Relaxed structures: MnSnS4

In MnSnS4, the spins of the Mn atoms were started parallel, alternating in sign from one plane of Mn to the next, or absent. Indices refer to the conventional cell of the ordered crystal (P2/m). On the hexagonal axes of the simpler crystal in which Mn and Sn aren't told apart, (001) is of the type {10-10}, (010) is of the type {11-20} and (100) is of the type {0001}. The atoms, the lattice and the sizes of the moments relaxed in each state.

MnSnS4 (P2/m), spins ferromagnetic, relaxed in r2SCAN+rVV10 (VASP):
{"group": "P2/m", "cell": {"a": 5.702, "b": 3.535, "c": 6.131, "beta": 90.31}, "sites": [["Mn", "1a", 0, 0, 0], ["S", "2m", 0.2488, 0, 0.3148], ["S", "2n", 0.2328, 0.5, 0.8559], ["Sn", "1f", 0, 0.5, 0.5]]}

MnSnS4 (P2/m), spins ferromagnetic, relaxed in rev-vdW-DF2 (VASP):
{"group": "P2/m", "cell": {"a": 5.425, "b": 3.536, "c": 6.209, "beta": 90.46}, "sites": [["Mn", "1a", 0, 0, 0], ["S", "2m", 0.2603, 0, 0.306], ["S", "2n", 0.2408, 0.5, 0.859], ["Sn", "1f", 0, 0.5, 0.5]]}

MnSnS4 (P2/m), spins alternating (001) planes, relaxed in r2SCAN+rVV10 (VASP):
{"group": "P2/m", "cell": {"a": 5.722, "b": 3.537, "c": 6.117, "beta": 90.22}, "sites": [["Mn", "1a", 0, 0, 0], ["S", "2m", 0.2482, 0, 0.3142], ["S", "2n", 0.2325, 0.5, 0.8553], ["Sn", "1f", 0, 0.5, 0.5]]}

MnSnS4 (P2/m), spins alternating (001) planes, relaxed in rev-vdW-DF2 (VASP):
{"group": "P2/m", "cell": {"a": 5.508, "b": 3.539, "c": 6.17, "beta": 90.3}, "sites": [["Mn", "1a", 0, 0, 0], ["S", "2m", 0.2577, 0, 0.3076], ["S", "2n", 0.2391, 0.5, 0.8588], ["Sn", "1f", 0, 0.5, 0.5]]}

MnSnS4 (P2/m), spins alternating (010) planes, relaxed in r2SCAN+rVV10 (VASP):
{"group": "P2/m", "cell": {"a": 5.753, "b": 3.525, "c": 6.123, "beta": 90.34}, "sites": [["Mn", "1a", 0, 0, 0], ["S", "2m", 0.2473, 0, 0.3143], ["S", "2n", 0.2322, 0.5, 0.8549], ["Sn", "1f", 0, 0.5, 0.5]]}

MnSnS4 (P2/m), spins alternating (010) planes, relaxed in rev-vdW-DF2 (VASP):
{"group": "P2/m", "cell": {"a": 5.486, "b": 3.529, "c": 6.189, "beta": 90.41}, "sites": [["Mn", "1a", 0, 0, 0], ["S", "2m", 0.2589, 0, 0.3072], ["S", "2n", 0.2393, 0.5, 0.8589], ["Sn", "1f", 0, 0.5, 0.5]]}

MnSnS4 (P2/m), spins alternating (100) planes, relaxed in r2SCAN+rVV10 (VASP):
{"group": "P2/m", "cell": {"a": 5.725, "b": 3.533, "c": 6.128, "beta": 90.19}, "sites": [["Mn", "1a", 0, 0, 0], ["S", "2m", 0.248, 0, 0.3145], ["S", "2n", 0.232, 0.5, 0.8554], ["Sn", "1f", 0, 0.5, 0.5]]}

MnSnS4 (P2/m), spins alternating (100) planes, relaxed in rev-vdW-DF2 (VASP):
{"group": "P2/m", "cell": {"a": 5.427, "b": 3.531, "c": 6.21, "beta": 90.6}, "sites": [["Mn", "1a", 0, 0, 0], ["S", "2m", 0.2603, 0, 0.3063], ["S", "2n", 0.2405, 0.5, 0.8596], ["Sn", "1f", 0, 0.5, 0.5]]}

MnSnS4 (P2/m), no spin, relaxed in r2SCAN+rVV10 (VASP):
{"group": "P2/m", "cell": {"a": 5.171, "b": 3.473, "c": 6.241, "beta": 92.17}, "sites": [["Mn", "1a", 0, 0, 0], ["S", "2m", 0.2632, 0, 0.298], ["S", "2n", 0.2433, 0.5, 0.8639], ["Sn", "1f", 0, 0.5, 0.5]]}

MnSnS4 (P2/m), no spin, relaxed in rev-vdW-DF2 (VASP):
{"group": "P2/m", "cell": {"a": 5.079, "b": 3.474, "c": 6.322, "beta": 92.62}, "sites": [["Mn", "1a", 0, 0, 0], ["S", "2m", 0.2712, 0, 0.2929], ["S", "2n", 0.2474, 0.5, 0.8664], ["Sn", "1f", 0, 0.5, 0.5]]}
